Crystal record: Mn3Cu3SbP2 (P-6)

This crystal was modelled from Mn3Ni3AsP2 (P-6; itself made from MnNiP by substitution) by replacing As by Sb, then replacing Ni by Cu.

PBE: plane-wave DFT, gave the structure
MACE-MPA-0: machine-learned potential, relaxed for itself

Computing times, on virtual CPUs of a shared Intel Xeon (Granite Rapids) server
Method | k-points | One run
PBE | 6×6×9 | 3.4 min on 2 CPUs
MACE-MPA-0 | n/a | under 1 s on 1 CPU
One run is the wall time to compute the 9-atom cell from scratch, at fixed geometry with those k-points, plus any analysis of its bands, orbitals and charges, which differs between methods.

The density of states is a broadened average over interpolated bands, and can be 20% or more from the value at the Fermi level itself. The formation energy's elemental references include antiferromagnetic fcc Mn and orthorhombic P. Bulk Mn3Cu3SbP2 was computed with parallel spins. At its relaxed geometry under PBE, the lower of two antiparallel starts ends about 50 meV per magnetic atom lower, so the moment, gap and stability given are not the ground state's.

data_Mn3Cu3SbP2
_symmetry_space_group_name_H-M 'P-6'
_symmetry_Int_Tables_number 174
_cell_length_a 6.341
_cell_length_b 6.341
_cell_length_c 3.609
_cell_angle_alpha 90
_cell_angle_beta 90
_cell_angle_gamma 120
loop_
_atom_site_label
_atom_site_fract_x
_atom_site_fract_y
_atom_site_fract_z
P1 0.6667 0.3333 0
P2 0.3333 0.6667 0.5
Mn1 0.3022 0.3899 0
Cu1 0.4314 0.0829 0.5
Sb1 0 0 0.5

Property | PBE | MACE-MPA-0
Formation energy (eV/atom) | −0.037 | −0.075
Spin moment per atom (μB) | 0.94 | n/a
Volume per atom (Å³) | 13.96 | 14.24
Bulk modulus (GPa) | n/a | 69
Density of states at E_F (states/eV per atom) | 0.60 | n/a

It has no band gap in PBE, and the states at the Fermi level are mainly Mn d.

At 0 K, MACE-MPA-0 finds no imaginary vibration in a supercell of 72 atoms.